Relaxed structures: Cr3Mn3Zn2C2

Biaxial strain was applied to Cr3Mn3Zn2C2 in the (110) plane. Positive strain is tensile. The atoms and the rest of the lattice relaxed, so that the only stress is the imposed one.

Cr3Mn3Zn2C2 (P-4m2), -0.75% biaxial strain in the (110) plane, spin-polarized, relaxed in PBE:
{"group": "C222", "cell": {"a": 5.444, "b": 5.524, "c": 7.664}, "sites": [["C", "4j", 0, 0.5, 0.2503], ["Cr", "2b", 0, 0.5, 0], ["Cr", "4k", 0.25, 0.25, 0.2499], ["Mn", "2c", 0, 0.5, 0.5], ["Mn", "4k", 0.25, 0.25, 0.7482], ["Zn", "2a", 0, 0, 0], ["Zn", "2d", 0, 0, 0.5]]}
